Trigonal Mg4S3O5 from first principles

This crystal was built from MgO2 (Pa-3) by replacing 37.5% of the O by S in an ordered pattern.

Method
Our DFT code relaxed the cell in r2SCAN, with our DFT code's soft PAW datasets, plane waves to 500 eV, Gaussian smearing of 0.02 eV. That geometry also served for the hybrid HSE06 (VASP). A copy was also relaxed with PBEsol (our DFT code).

Computing times, on virtual CPUs of a shared AMD EPYC server
Method | k-points | One run
r2SCAN (our DFT code) | 5×5×5 | 43 s on 1 CPU
PBEsol (our DFT code) | 5×5×5 | 19 s on 1 CPU
r2SCAN+D3(BJ)-ATM (our DFT code) | 5×5×5 | 23 s on 1 CPU
LMBJ (VASP) | 5×5×5 | not given
HSE06 (VASP) | 3×3×3 | not given
HSE06+BSE (VASP) | 5×5×5 | not given
One run is the wall time to compute the 12-atom cell from scratch, at fixed geometry with those k-points, plus any analysis of its bands, orbitals and charges, which differs between methods. The time of a method with +BSE in its name includes its semilocal bands and screening, but not the run whose gap it borrows.

The formation energy's elemental references include the S8 molecule.

Structure
The crystal is trigonal (R3). Its primitive cell in fractional coordinates:
a, b, c = 5.337, 5.337, 5.337 Å; α, β, γ = 89.47°, 90.53°, 90.53°
O 0.4049 0.4085 0.4064
O 0.0936 0.5951 0.9085
O 0.9309 0.0691 0.5691
O 0.0945 0.9055 0.4055
O 0.5915 0.9064 0.0951
S 0.5936 0.5949 0.5898
S 0.9102 0.4064 0.0949
S 0.4051 0.0898 0.9064
Mg 0.9711 0.9516 0.0045
Mg 0.4955 0.0289 0.4516
Mg 0.4607 0.5393 0.0393
Mg 0.0484 0.5045 0.5289

Stability
At 0 K, r2SCAN finds no imaginary vibration at the zone centre. Its r2SCAN energy of mixing from MgO2 and MgS2 in the Pa-3 structure is +46 meV/atom.

Properties
Property | r2SCAN | HSE06 | PBEsol
Band gap (eV) | 2.61 | 3.61 | 2.12
Formation energy (eV/atom) | −1.550 | n/a | −1.454
Volume per atom (Å³) | 12.67 | n/a | 12.56
Mean static permittivity | 18.2 | n/a | 17.4
Bulk modulus (GPa) | n/a | n/a | 95

In r2SCAN the gap is indirect; the valence edge is mainly S p and O p; the conduction edge is mainly S p and O p. Excitons were added by the Bethe-Salpeter equation (HSE06+BSE, in VASP), on r2SCAN bands moved rigidly to the gap of HSE06. In tests, such excitons' binding energies lay 10 to 90% above those of published calculations. The ions are held still. In a polar crystal their screening weakens the real binding, at times severalfold if it is well under 1 eV. HSE06's gap is often 1 to 3 eV too narrow in a wide-gap crystal, and about 1 eV in a thin film, which puts the excitons too low by as much, and an index up to 15% too high. In HSE06+BSE, the lowest direct exciton's binding energy is 1.32 eV and the lowest bright exciton's energy is 2.80 eV. The binding energy counts from the smallest direct gap, and that exciton is dark or weak.